Relaxed structures: NiAu7

In NiAu7, one Au atom in 28 (next to 10 Au and 2 Ni) was replaced by Pd or Pt. All runs used one cell of 32 atoms, in which the atoms and the lattice relaxed.

Pd substituting for Au (next to 10 Au and 2 Ni) in NiAu7 (Fm-3m), 1 in 28, relaxed in r2SCAN:
{"group": "Cmmm", "cell": {"a": 11.501, "b": 11.563, "c": 7.997}, "sites": [["Au", "2a", 0, 0, 0], ["Au", "2c", 0, 0.5, 0.5], ["Au", "2d", 0, 0, 0.5], ["Au", "4e", 0.25, 0.25, 0], ["Au", "4f", 0.25, 0.25, 0.5], ["Au", "4g", 0.2483, 0.5, 0], ["Au", "4j", 0, 0.2503, 0.5], ["Au", "16r", 0.1237, 0.3754, 0.2474], ["Au", "16r", 0.1255, 0.1249, 0.2501], ["Ni", "4h", 0.2492, 0.5, 0.5], ["Ni", "4i", 0, 0.2504, 0], ["Pd", "2b", 0, 0.5, 0]]}

Pd substituting for Au (next to 10 Au and 2 Ni) in NiAu7 (Fm-3m), 1 in 28, relaxed in PBEsol:
{"group": "Cmmm", "cell": {"a": 11.373, "b": 11.411, "c": 7.97}, "sites": [["Au", "2a", 0, 0, 0], ["Au", "2c", 0, 0.5, 0.5], ["Au", "2d", 0, 0, 0.5], ["Au", "4e", 0.25, 0.25, 0], ["Au", "4f", 0.25, 0.25, 0.5], ["Au", "4g", 0.2484, 0.5, 0], ["Au", "4j", 0, 0.2504, 0.5], ["Au", "16r", 0.1238, 0.3754, 0.2477], ["Au", "16r", 0.1254, 0.125, 0.25], ["Ni", "4h", 0.2492, 0.5, 0.5], ["Ni", "4i", 0, 0.2508, 0], ["Pd", "2b", 0, 0.5, 0]]}

Pd substituting for Au (next to 10 Au and 2 Ni) in NiAu7 (Fm-3m), 1 in 28, relaxed in r2SCAN+SOC:
{"group": "Cmmm", "cell": {"a": 11.449, "b": 11.505, "c": 8.004}, "sites": [["Au", "2a", 0, 0, 0], ["Au", "2c", 0, 0.5, 0.5], ["Au", "2d", 0, 0, 0.5], ["Au", "4e", 0.25, 0.25, 0], ["Au", "4f", 0.25, 0.25, 0.5], ["Au", "4g", 0.2483, 0.5, 0], ["Au", "4j", 0, 0.2503, 0.5], ["Au", "16r", 0.1238, 0.3754, 0.2476], ["Au", "16r", 0.1255, 0.1249, 0.2501], ["Ni", "4h", 0.2491, 0.5, 0.5], ["Ni", "4i", 0, 0.2501, 0], ["Pd", "2b", 0, 0.5, 0]]}

Pd substituting for Au (next to 10 Au and 2 Ni) in NiAu7 (Fm-3m), 1 in 28, relaxed in HSE06:
{"group": "Cmmm", "cell": {"a": 11.504, "b": 11.543, "c": 8.019}, "sites": [["Au", "2a", 0, 0, 0], ["Au", "2c", 0, 0.5, 0.5], ["Au", "2d", 0, 0, 0.5], ["Au", "4e", 0.25, 0.25, 0], ["Au", "4f", 0.25, 0.25, 0.5], ["Au", "4g", 0.2485, 0.5, 0], ["Au", "4j", 0, 0.2503, 0.5], ["Au", "16r", 0.1238, 0.3754, 0.2476], ["Au", "16r", 0.1254, 0.125, 0.25], ["Ni", "4h", 0.2492, 0.5, 0.5], ["Ni", "4i", 0, 0.2497, 0], ["Pd", "2b", 0, 0.5, 0]]}

Pt substituting for Au (next to 10 Au and 2 Ni) in NiAu7 (Fm-3m), 1 in 28, relaxed in r2SCAN:
{"group": "Cmmm", "cell": {"a": 11.51, "b": 11.55, "c": 8.005}, "sites": [["Au", "2a", 0, 0, 0], ["Au", "2c", 0, 0.5, 0.5], ["Au", "2d", 0, 0, 0.5], ["Au", "4e", 0.25, 0.25, 0], ["Au", "4f", 0.25, 0.25, 0.5], ["Au", "4g", 0.2493, 0.5, 0], ["Au", "4j", 0, 0.2505, 0.5], ["Au", "16r", 0.1243, 0.3756, 0.2482], ["Au", "16r", 0.125, 0.1252, 0.2497], ["Ni", "4h", 0.2497, 0.5, 0.5], ["Ni", "4i", 0, 0.2552, 0], ["Pt", "2b", 0, 0.5, 0]]}

Pt substituting for Au (next to 10 Au and 2 Ni) in NiAu7 (Fm-3m), 1 in 28, relaxed in PBEsol:
{"group": "Cmmm", "cell": {"a": 11.386, "b": 11.404, "c": 7.975}, "sites": [["Au", "2a", 0, 0, 0], ["Au", "2c", 0, 0.5, 0.5], ["Au", "2d", 0, 0, 0.5], ["Au", "4e", 0.25, 0.25, 0], ["Au", "4f", 0.25, 0.25, 0.5], ["Au", "4g", 0.2493, 0.5, 0], ["Au", "4j", 0, 0.2504, 0.5], ["Au", "16r", 0.1244, 0.3755, 0.2484], ["Au", "16r", 0.1251, 0.1252, 0.2497], ["Ni", "4h", 0.2496, 0.5, 0.5], ["Ni", "4i", 0, 0.2544, 0], ["Pt", "2b", 0, 0.5, 0]]}

Pt substituting for Au (next to 10 Au and 2 Ni) in NiAu7 (Fm-3m), 1 in 28, relaxed in r2SCAN+SOC:
{"group": "Cmmm", "cell": {"a": 11.462, "b": 11.498, "c": 8.006}, "sites": [["Au", "2a", 0, 0, 0], ["Au", "2c", 0, 0.5, 0.5], ["Au", "2d", 0, 0, 0.5], ["Au", "4e", 0.25, 0.25, 0], ["Au", "4f", 0.25, 0.25, 0.5], ["Au", "4g", 0.2493, 0.5, 0], ["Au", "4j", 0, 0.2504, 0.5], ["Au", "16r", 0.1243, 0.3756, 0.2483], ["Au", "16r", 0.125, 0.1252, 0.2498], ["Ni", "4h", 0.2497, 0.5, 0.5], ["Ni", "4i", 0, 0.2547, 0], ["Pt", "2b", 0, 0.5, 0]]}

Pt substituting for Au (next to 10 Au and 2 Ni) in NiAu7 (Fm-3m), 1 in 28, relaxed in HSE06:
{"group": "Cmmm", "cell": {"a": 11.506, "b": 11.537, "c": 8.024}, "sites": [["Au", "2a", 0, 0, 0], ["Au", "2c", 0, 0.5, 0.5], ["Au", "2d", 0, 0, 0.5], ["Au", "4e", 0.25, 0.25, 0], ["Au", "4f", 0.25, 0.25, 0.5], ["Au", "4g", 0.2491, 0.5, 0], ["Au", "4j", 0, 0.2504, 0.5], ["Au", "16r", 0.1241, 0.3755, 0.248], ["Au", "16r", 0.1252, 0.1251, 0.2498], ["Ni", "4h", 0.2494, 0.5, 0.5], ["Ni", "4i", 0, 0.2537, 0], ["Pt", "2b", 0, 0.5, 0]]}
